Relaxed structures: K

In pure K, one K atom in 32 was replaced by Rb or Sr. All runs used one cell of 32 atoms, in which the atoms and the lattice relaxed.

K (Im-3m), relaxed in PBE (GPAW):
{"group": "Im-3m", "cell": {"a": 5.239}, "sites": [["K", "2a", 0, 0, 0]]}

Rb substituting for K in K (Im-3m), 1 in 32, relaxed in PBE (GPAW):
{"group": "Fm-3m", "cell": {"a": 21.01}, "sites": [["K", "4b", 0, 0, 0.5], ["K", "8c", 0.25, 0.25, 0.25], ["K", "24d", 0, 0.25, 0.25], ["K", "24e", 0, 0, 0.2502], ["K", "32f", 0.1249, 0.1249, 0.3751], ["K", "32f", 0.1266, 0.1266, 0.1266], ["Rb", "4a", 0, 0, 0]]}

Sr substituting for K in K (Im-3m), 1 in 32, relaxed in PBE (GPAW):
{"group": "Fm-3m", "cell": {"a": 20.895}, "sites": [["K", "4b", 0, 0, 0.5], ["K", "8c", 0.25, 0.25, 0.25], ["K", "24d", 0, 0.25, 0.25], ["K", "24e", 0, 0, 0.2449], ["K", "32f", 0.1244, 0.1244, 0.1244], ["K", "32f", 0.1245, 0.1245, 0.3755], ["Sr", "4a", 0, 0, 0]]}
